Relaxed structures: RuRhCo2

In RuRhCo2, every Ru atom was replaced by Ni or Ir. Each began in the structure of RuRhCo2, and the atoms and the lattice relaxed within its symmetry.

RuRhCo2 (P3m1), spin-polarized, relaxed in PBEsol (VASP):
{"group": "P3m1", "cell": {"a": 2.616, "c": 8.131}, "sites": [["Co", "1a", 0, 0, 0.3864], ["Co", "1c", "2/3", "1/3", 0.6173], ["Rh", "1c", "2/3", "1/3", 0.1318], ["Ru", "1a", 0, 0, 0.8645]]}

IrRhCo2 (P3m1), spin-polarized, relaxed in PBEsol (VASP):
{"group": "P3m1", "cell": {"a": 2.629, "c": 8.234}, "sites": [["Co", "1a", 0, 0, 0.3865], ["Co", "1c", "2/3", "1/3", 0.6136], ["Ir", "1a", 0, 0, 0.8639], ["Rh", "1c", "2/3", "1/3", 0.1361]]}

NiRhCo2 (P3m1), held on the lattice of RuRhCo2, spin-polarized, relaxed in PBEsol (VASP):
{"group": "P3m1", "cell": {"a": 2.616, "c": 8.131}, "sites": [["Co", "1a", 0, 0, 0.3861], ["Co", "1c", "2/3", "1/3", 0.6226], ["Ni", "1a", 0, 0, 0.8635], ["Rh", "1c", "2/3", "1/3", 0.1278]]}
